Relaxed structures: TaCu

Biaxial strain was applied to TaCu in the (010) plane. Positive strain is tensile. The atoms and the rest of the lattice relaxed, so that the only stress is the imposed one.

TaCu (C2/m), relaxed in PBE (GPAW):
{"group": "C2/m", "cell": {"a": 12.557, "b": 4.203, "c": 6.717, "beta": 118.73}, "sites": [["Cu", "2a", 0, 0, 0], ["Cu", "4i", 0.1104, 0, 0.7946], ["Cu", "4i", 0.2251, 0.5, 0.8], ["Ta", "2d", 0, 0.5, 0.5], ["Ta", "4i", 0.1354, 0.5, 0.105], ["Ta", "4i", 0.1546, 0, 0.4483]]}

TaCu (C2/m), -1% biaxial strain in the (010) plane, relaxed in PBE (GPAW):
{"group": "C2/m", "cell": {"a": 12.428, "b": 4.255, "c": 6.649, "beta": 118.7}, "sites": [["Cu", "2a", 0, 0, 0], ["Cu", "4i", 0.11, 0, 0.7932], ["Cu", "4i", 0.226, 0.5, 0.8017], ["Ta", "2d", 0, 0.5, 0.5], ["Ta", "4i", 0.1345, 0.5, 0.1056], ["Ta", "4i", 0.1551, 0, 0.4491]]}

TaCu (C2/m), +1% biaxial strain in the (010) plane, relaxed in PBE (GPAW):
{"group": "C2/m", "cell": {"a": 12.679, "b": 4.154, "c": 6.784, "beta": 118.7}, "sites": [["Cu", "2a", 0, 0, 0], ["Cu", "4i", 0.1103, 0, 0.7956], ["Cu", "4i", 0.2242, 0.5, 0.7989], ["Ta", "2d", 0, 0.5, 0.5], ["Ta", "4i", 0.1361, 0.5, 0.105], ["Ta", "4i", 0.1544, 0, 0.4475]]}

TaCu (C2/m), +2% biaxial strain in the (010) plane, relaxed in PBE (GPAW):
{"group": "C2/m", "cell": {"a": 12.805, "b": 4.104, "c": 6.851, "beta": 118.7}, "sites": [["Cu", "2a", 0, 0, 0], ["Cu", "4i", 0.1103, 0, 0.7966], ["Cu", "4i", 0.2232, 0.5, 0.7974], ["Ta", "2d", 0, 0.5, 0.5], ["Ta", "4i", 0.1369, 0.5, 0.1053], ["Ta", "4i", 0.154, 0, 0.4467]]}

TaCu (C2/m), +2% biaxial strain in the (010) plane, other dimensions held, relaxed in PBE (GPAW):
{"group": "C2/m", "cell": {"a": 12.805, "b": 4.204, "c": 6.851, "beta": 118.7}, "sites": [["Cu", "2a", 0, 0, 0], ["Cu", "4i", 0.1097, 0, 0.7945], ["Cu", "4i", 0.2241, 0.5, 0.8006], ["Ta", "2d", 0, 0.5, 0.5], ["Ta", "4i", 0.1365, 0.5, 0.1091], ["Ta", "4i", 0.1551, 0, 0.4482]]}
